Relaxed structures: ZnAl2O4

Biaxial strain was applied to ZnAl2O4 in the (111) plane. Positive strain is tensile. The atoms and the rest of the lattice relaxed, so that the only stress is the imposed one.

ZnAl2O4 (Fd-3m), +1.2% biaxial strain in the (111) plane, relaxed in HSE06 (VASP):
{"group": "R-3m", "cell": {"a": 5.791, "c": 13.919}, "sites": [["Al", "3b", 0, 0, 0.5], ["Al", "9e", 0, 0.5, 0], ["O", "6c", 0, 0, 0.264], ["O", "18h", 0.0395, 0.5197, 0.255], ["Zn", "6c", 0, 0, 0.1234]]}

ZnAl2O4 (Fd-3m), +1.2% biaxial strain in the (111) plane, relaxed in PBEsol (GPAW):
{"group": "R-3m", "cell": {"a": 5.805, "c": 13.956}, "sites": [["Al", "3b", 0, 0, 0.5], ["Al", "9e", 0, 0.5, 0], ["O", "6c", 0, 0, 0.2633], ["O", "18h", 0.0375, 0.5188, 0.2547], ["Zn", "6c", 0, 0, 0.1234]]}

ZnAl2O4 (Fd-3m), +1.2% biaxial strain in the (111) plane, relaxed in r2SCAN (VASP):
{"group": "R-3m", "cell": {"a": 5.782, "c": 13.906}, "sites": [["Al", "3b", 0, 0, 0.5], ["Al", "9e", 0, 0.5, 0], ["O", "6c", 0, 0, 0.2638], ["O", "18h", 0.0391, 0.5195, 0.2549], ["Zn", "6c", 0, 0, 0.1234]]}

ZnAl2O4 (Fd-3m), +2.4% biaxial strain in the (111) plane, relaxed in HSE06 (VASP):
{"group": "R-3m", "cell": {"a": 5.86, "c": 13.833}, "sites": [["Al", "3b", 0, 0, 0.5], ["Al", "9e", 0, 0.5, 0], ["O", "6c", 0, 0, 0.2635], ["O", "18h", 0.0404, 0.5202, 0.2552], ["Zn", "6c", 0, 0, 0.122]]}

ZnAl2O4 (Fd-3m), +2.4% biaxial strain in the (111) plane, relaxed in PBEsol (GPAW):
{"group": "R-3m", "cell": {"a": 5.874, "c": 13.863}, "sites": [["Al", "3a", 0, 0, 0], ["Al", "9d", 0, 0.5, 0.5], ["O", "6c", 0, 0, 0.2371], ["O", "18h", 0.0385, 0.5192, 0.7549], ["Zn", "6c", 0, 0, 0.3781]]}

ZnAl2O4 (Fd-3m), +2.4% biaxial strain in the (111) plane, relaxed in r2SCAN (VASP):
{"group": "R-3m", "cell": {"a": 5.851, "c": 13.816}, "sites": [["Al", "3b", 0, 0, 0.5], ["Al", "9e", 0, 0.5, 0], ["O", "6c", 0, 0, 0.2633], ["O", "18h", 0.0401, 0.52, 0.2551], ["Zn", "6c", 0, 0, 0.1218]]}

ZnAl2O4 (Fd-3m), +3.6% biaxial strain in the (111) plane, relaxed in HSE06 (VASP):
{"group": "R-3m", "cell": {"a": 5.928, "c": 13.748}, "sites": [["Al", "3b", 0, 0, 0.5], ["Al", "9e", 0, 0.5, 0], ["O", "6c", 0, 0, 0.263], ["O", "18h", 0.0414, 0.5207, 0.2554], ["Zn", "6c", 0, 0, 0.1208]]}

ZnAl2O4 (Fd-3m), +3.6% biaxial strain in the (111) plane, relaxed in PBEsol (GPAW):
{"group": "R-3m", "cell": {"a": 5.943, "c": 13.772}, "sites": [["Al", "3a", 0, 0, 0], ["Al", "9d", 0, 0.5, 0.5], ["O", "6c", 0, 0, 0.2375], ["O", "18h", 0.0394, 0.5197, 0.7551], ["Zn", "6c", 0, 0, 0.3794]]}

ZnAl2O4 (Fd-3m), +3.6% biaxial strain in the (111) plane, relaxed in r2SCAN (VASP):
{"group": "R-3m", "cell": {"a": 5.92, "c": 13.73}, "sites": [["Al", "3a", 0, 0, 0], ["Al", "9d", 0, 0.5, 0.5], ["O", "6c", 0, 0, 0.2372], ["O", "18h", 0.041, 0.5205, 0.7553], ["Zn", "6c", 0, 0, 0.3795]]}

ZnAl2O4 (Fd-3m), +3.6% biaxial strain in the (111) plane, other dimensions held, relaxed in HSE06 (VASP):
{"group": "R-3m", "cell": {"a": 5.928, "c": 14.017}, "sites": [["Al", "3a", 0, 0, 0], ["Al", "9d", 0, 0.5, 0.5], ["O", "6c", 0, 0, 0.2361], ["O", "18h", 0.0415, 0.5208, 0.7553], ["Zn", "6c", 0, 0, 0.3775]]}

ZnAl2O4 (Fd-3m), +3.6% biaxial strain in the (111) plane, other dimensions held, relaxed in PBEsol (GPAW):
{"group": "R-3m", "cell": {"a": 5.943, "c": 14.051}, "sites": [["Al", "3a", 0, 0, 0], ["Al", "9d", 0, 0.5, 0.5], ["O", "6c", 0, 0, 0.2367], ["O", "18h", 0.0396, 0.5198, 0.7551], ["Zn", "6c", 0, 0, 0.3776]]}

ZnAl2O4 (Fd-3m), +3.6% biaxial strain in the (111) plane, other dimensions held, relaxed in r2SCAN (VASP):
{"group": "R-3m", "cell": {"a": 5.92, "c": 13.996}, "sites": [["Al", "3a", 0, 0, 0], ["Al", "9d", 0, 0.5, 0.5], ["O", "6c", 0, 0, 0.2363], ["O", "18h", 0.0411, 0.5206, 0.7553], ["Zn", "6c", 0, 0, 0.3777]]}
